Relaxed structures: AgAl5

In AgAl5, every Ag atom was replaced by Co or Cu. Each began in the structure of AgAl5, and the atoms and the lattice relaxed within its symmetry.

AgAl5 (P2/m), relaxed in PBEsol (our DFT code):
{"group": "P2/m", "cell": {"a": 4.776, "b": 2.894, "c": 7.077, "beta": 91.13}, "sites": [["Ag", "1a", 0, 0, 0], ["Al", "1e", 0.5, 0.5, 0], ["Al", "2m", 0.3293, 0, 0.3337], ["Al", "2n", 0.1729, 0.5, 0.6646]]}

AgAl5 (P2/m), relaxed in PBE (VASP):
{"group": "P2/m", "cell": {"a": 4.799, "b": 2.924, "c": 7.172, "beta": 91.32}, "sites": [["Ag", "1a", 0, 0, 0], ["Al", "1e", 0.5, 0.5, 0], ["Al", "2m", 0.3289, 0, 0.3338], ["Al", "2n", 0.1744, 0.5, 0.6629]]}

AgAl5 (P2/m), relaxed in r2SCAN (our DFT code):
{"group": "P2/m", "cell": {"a": 4.855, "b": 2.874, "c": 6.979, "beta": 90.85}, "sites": [["Ag", "1a", 0, 0, 0], ["Al", "1e", 0.5, 0.5, 0], ["Al", "2m", 0.3308, 0, 0.3349], ["Al", "2n", 0.1725, 0.5, 0.6626]]}

CoAl5 (P2/m), relaxed in r2SCAN (our DFT code):
{"group": "P2/m", "cell": {"a": 4.69, "b": 2.805, "c": 6.5, "beta": 90.87}, "sites": [["Al", "1e", 0.5, 0.5, 0], ["Al", "2m", 0.3311, 0, 0.6671], ["Al", "2n", 0.1541, 0.5, 0.3077], ["Co", "1a", 0, 0, 0]]}

CuAl5 (P2/m), relaxed in PBEsol (our DFT code):
{"group": "P2/m", "cell": {"a": 4.84, "b": 2.765, "c": 6.84, "beta": 92.41}, "sites": [["Al", "1e", 0.5, 0.5, 0], ["Al", "2m", 0.3351, 0, 0.662], ["Al", "2n", 0.1549, 0.5, 0.3156], ["Cu", "1a", 0, 0, 0]]}

CuAl5 (P2/m), relaxed in PBE (VASP):
{"group": "P2/m", "cell": {"a": 4.885, "b": 2.779, "c": 6.916, "beta": 92.37}, "sites": [["Al", "1e", 0.5, 0.5, 0], ["Al", "2m", 0.3355, 0, 0.6621], ["Al", "2n", 0.1555, 0.5, 0.3174], ["Cu", "1a", 0, 0, 0]]}

CuAl5 (P2/m), relaxed in r2SCAN (our DFT code):
{"group": "P2/m", "cell": {"a": 4.836, "b": 2.774, "c": 6.762, "beta": 91.4}, "sites": [["Al", "1e", 0.5, 0.5, 0], ["Al", "2m", 0.3335, 0, 0.6637], ["Al", "2n", 0.1571, 0.5, 0.3197], ["Cu", "1a", 0, 0, 0]]}

CuAl5 (P2/m), held on the lattice of AgAl5, relaxed in PBEsol (our DFT code):
{"group": "P2/m", "cell": {"a": 4.775, "b": 2.895, "c": 7.077, "beta": 91.12}, "sites": [["Al", "1e", 0.5, 0.5, 0], ["Al", "2m", 0.33, 0, 0.3314], ["Al", "2n", 0.1628, 0.5, 0.6791], ["Cu", "1a", 0, 0, 0]]}

CuAl5 (P2/m), held on the lattice of AgAl5, relaxed in PBE (VASP):
{"group": "P2/m", "cell": {"a": 4.8, "b": 2.924, "c": 7.172, "beta": 91.32}, "sites": [["Al", "1e", 0.5, 0.5, 0], ["Al", "2m", 0.3292, 0, 0.3311], ["Al", "2n", 0.1651, 0.5, 0.6768], ["Cu", "1a", 0, 0, 0]]}

CuAl5 (P2/m), held on the lattice of AgAl5, relaxed in r2SCAN (our DFT code):
{"group": "P2/m", "cell": {"a": 4.857, "b": 2.874, "c": 6.977, "beta": 90.85}, "sites": [["Al", "1e", 0.5, 0.5, 0], ["Al", "2m", 0.3292, 0, 0.3325], ["Al", "2n", 0.1622, 0.5, 0.6776], ["Cu", "1a", 0, 0, 0]]}
